Relaxed structures: AgInSTe

The S and Te atoms of AgInSTe were arranged in different patterns on the sites that they share. All patterns used one cell of 16 atoms with 8 of these sites, and the atoms and the lattice relaxed.

AgInSTe (C2), I212121 order, relaxed in PBE (VASP):
{"group": "C2", "cell": {"a": 8.828, "b": 12.222, "c": 6.153, "beta": 134.16}, "sites": [["Ag", "2a", 0, 0.8495, 0], ["Ag", "2b", 0, 0.6506, 0.5], ["In", "2a", 0, 0.3669, 0], ["In", "2b", 0, 0.1331, 0.5], ["S", "4c", 0.2301, 0.25, 0.9801], ["Te", "4c", 0.2499, 0.5, 0.5189]]}

AgInSTe (Cc), P1 order with 67% unlike pairs, relaxed in PBE (VASP):
{"group": "Cc", "cell": {"a": 8.826, "b": 8.841, "c": 7.44, "beta": 124.98}, "sites": [["Ag", "4a", 0.2684, 0.3492, 0.2497], ["In", "4a", 0.2334, 0.1122, 0.75], ["S", "4a", 0.1235, 0.1178, 0.9991], ["Te", "4a", 0.1246, 0.3808, 0.5012]]}
